Crystal record: Sn2GeSi (Fmm2)

The starting structure is that of Si (I4/mmm), with 1/2 of the Si replaced by Sn and 1/4 of the Si replaced by Ge in one ordered arrangement.

How was it computed?
VASP relaxed the cell in r2SCAN, with PBE PAW potentials (Si, Ge_d, Sn_d), a 500 eV cutoff, Gaussian smearing of 0.1 eV. A copy was also relaxed with PBEsol (Quantum ESPRESSO) and the machine-learned potential PET-MAD-S 1.6.

Computing times, on virtual CPUs of a shared Intel Xeon server
Method | k-points | One run
r2SCAN (VASP) | 10×10×10 | not given
r2SCAN (GPAW) | 10×10×10 | 2.6 min on 8 CPUs
PBEsol (Quantum ESPRESSO) | 10×10×10 | not given
r2SCAN+D3(BJ) (VASP) | 10×10×10 | not given
TASK (VASP) | 10×10×10 | not given
HSE06 (VASP) | 8×8×8 | not given
PET-MAD-S 1.6 | n/a | under 1 s on 1 CPU
One run is the wall time to compute the 4-atom cell from scratch, at fixed geometry with those k-points, plus any analysis of its bands, orbitals and charges, which differs between methods. HSE06 (VASP) takes its exact exchange from every second k-point along each axis.

The hardness isn't simulated, but is estimated as 0.151 times the shear modulus, by Teter's empirical rule. In tests on known covalent crystals, that was typically within 20% of the measured hardness, and at times 50% off. It leaves out the hardening of real samples by alloying, dopants and other defects. The density of states is a broadened average over interpolated bands, and can be 20% or more from the value at the Fermi level itself.

Where are the atoms?
Orthorhombic, Fmm2 (No. 42), with a = 4.242 Å, b = 11.029 Å, c = 10.059 Å
Si 4a (0, 0, 0.8152)
Ge 4a (0, 0, 0.1887)
Sn 8c (0, 0.3306, 0.4980)

What does the calculation predict?
Property | r2SCAN | PBEsol | PET-MAD-S 1.6
Formation energy (eV/atom) | 0.213 | 0.195 | 0.220
Volume per atom (Å³) | 29.41 | 29.23 | 29.47
Bulk modulus (GPa) | n/a | 50 | 51
Vickers hardness estimate (GPa) | n/a | 3.4 | 3.5
Density of states at E_F (states/eV per atom) | 0.07 | 0.12 | n/a
Shear modulus (GPa) | n/a | 22 | 23
Debye temperature from elasticity (K) | n/a | 234 | 238
Highest phonon at Γ (cm⁻¹) | n/a | 351 | 352

It has no band gap in r2SCAN.

What is known of its stability?
At 0 K, PBEsol finds no imaginary vibration at the zone centre. In r2SCAN it is unstable against its elements.